Relaxed structures: YScIrNi

Films of YScIrNi with (110) faces were cut to different thicknesses. Each has the bulk's composition, and bare surfaces. The in-plane lattice was held at the bulk's, and all atoms relaxed.

The (110) surface of YScIrNi (F-43m), 4.6 Å film, relaxed in r2SCAN:
8
Lattice="6.5917 0 0 0 4.661 0 0 0 15.3106" pbc="T T F"
Y 3.259 2.331 6.208
Sc 0.005 2.331 6.644
Ir 1.479 0 6.84
Ni 5.144 0 6.843
Ni 1.849 2.331 8.467
Ir 4.775 2.331 8.47
Sc 3.301 0 8.667
Y 6.555 0 9.102

The (110) surface of YScIrNi (F-43m), 4.6 Å film, relaxed in PBEsol:
8
Lattice="6.5353 0 0 0 4.6212 0 0 0 15.3106" pbc="T T F"
Y 3.233 2.311 6.222
Sc 0.005 2.311 6.629
Ir 1.477 0 6.846
Ni 5.088 0 6.863
Ni 1.82 2.311 8.448
Ir 4.745 2.311 8.465
Sc 3.273 0 8.682
Y 6.501 0 9.089

The (110) surface of YScIrNi (F-43m), 6.9 Å film, relaxed in r2SCAN:
12
Lattice="6.5917 0 0 0 4.661 0 0 0 17.6212" pbc="T T F"
Y 3.296 2.331 6.314
Ir 1.613 0 6.645
Sc 0.026 2.331 6.592
Ni 4.964 0 6.732
Sc 3.247 0 8.811
Y 6.587 0 8.811
Ni 1.761 2.331 8.811
Ir 4.86 2.331 8.811
Ni 4.964 0 10.889
Ir 1.613 0 10.976
Sc 0.026 2.331 11.029
Y 3.296 2.331 11.308

The (110) surface of YScIrNi (F-43m), 6.9 Å film, relaxed in PBEsol:
12
Lattice="6.5353 0 0 0 4.6212 0 0 0 17.6212" pbc="T T F"
Y 3.268 2.311 6.331
Sc 0.029 2.311 6.609
Ir 1.605 0 6.661
Ni 4.913 0 6.756
Sc 3.219 0 8.811
Y 6.53 0 8.811
Ni 1.75 2.311 8.811
Ir 4.816 2.311 8.811
Ni 4.913 0 10.865
Ir 1.605 0 10.96
Sc 0.029 2.311 11.012
Y 3.268 2.311 11.29

The (110) surface of YScIrNi (F-43m), 9.2 Å film, relaxed in r2SCAN:
16
Lattice="6.5917 0 0 0 4.661 0 0 0 19.9318" pbc="T T F"
Y 3.261 2.331 6.217
Sc 0.015 2.331 6.546
Ir 1.556 0 6.689
Ni 5.057 0 6.758
Ni 1.712 2.331 8.596
Ir 4.889 2.331 8.622
Sc 3.283 0 8.677
Y 0.002 0 8.953
Y 3.298 2.331 10.979
Ir 1.594 0 11.31
Ni 5.008 0 11.336
Sc 6.578 2.331 11.255
Ni 1.761 2.331 13.174
Ir 4.852 2.331 13.243
Sc 3.311 0 13.386
Y 6.557 0 13.714

The (110) surface of YScIrNi (F-43m), 9.2 Å film, relaxed in PBEsol:
16
Lattice="6.5353 0 0 0 4.6212 0 0 0 19.9318" pbc="T T F"
Y 3.235 2.311 6.247
Sc 0.016 2.311 6.565
Ir 1.545 0 6.714
Ni 5.009 0 6.793
Ni 1.702 2.311 8.591
Ir 4.846 2.311 8.622
Sc 3.252 0 8.695
Y 0.002 0 8.963
Y 3.269 2.311 10.968
Sc 6.519 2.311 11.237
Ir 1.578 0 11.309
Ni 4.97 0 11.341
Ni 1.741 2.311 13.139
Ir 4.813 2.311 13.218
Sc 3.284 0 13.367
Y 6.503 0 13.685

The (110) surface of YScIrNi (F-43m), 11.6 Å film, relaxed in r2SCAN:
20
Lattice="6.5917 0 0 0 4.661 0 0 0 22.2424" pbc="T T F"
Y 3.283 2.331 6.254
Sc 0.015 2.331 6.554
Ir 1.593 0 6.674
Ni 5.005 0 6.739
Sc 3.274 0 8.728
Ni 1.717 2.331 8.713
Ir 4.894 2.331 8.724
Y 6.583 0 8.866
Ir 1.672 0 11.121
Ni 4.897 0 11.121
Sc 0.011 2.331 11.121
Y 3.313 2.331 11.121
Y 6.583 0 13.377
Sc 3.274 0 13.514
Ni 1.717 2.331 13.53
Ir 4.894 2.331 13.519
Ni 5.005 0 15.503
Ir 1.593 0 15.569
Sc 0.015 2.331 15.688
Y 3.283 2.331 15.988

The (110) surface of YScIrNi (F-43m), 11.6 Å film, relaxed in PBEsol:
20
Lattice="6.5353 0 0 0 4.6212 0 0 0 22.2424" pbc="T T F"
Y 3.255 2.311 6.297
Sc 0.017 2.311 6.59
Ir 1.581 0 6.709
Ni 4.957 0 6.783
Ni 1.707 2.311 8.722
Ir 4.85 2.311 8.74
Sc 3.246 0 8.753
Y 6.527 0 8.886
Ir 1.658 0 11.121
Ni 4.853 0 11.121
Sc 0.008 2.311 11.121
Y 3.283 2.311 11.121
Y 6.527 0 13.356
Sc 3.246 0 13.489
Ni 1.707 2.311 13.521
Ir 4.85 2.311 13.502
Ir 1.581 0 15.534
Ni 4.957 0 15.459
Sc 0.017 2.311 15.653
Y 3.255 2.311 15.945
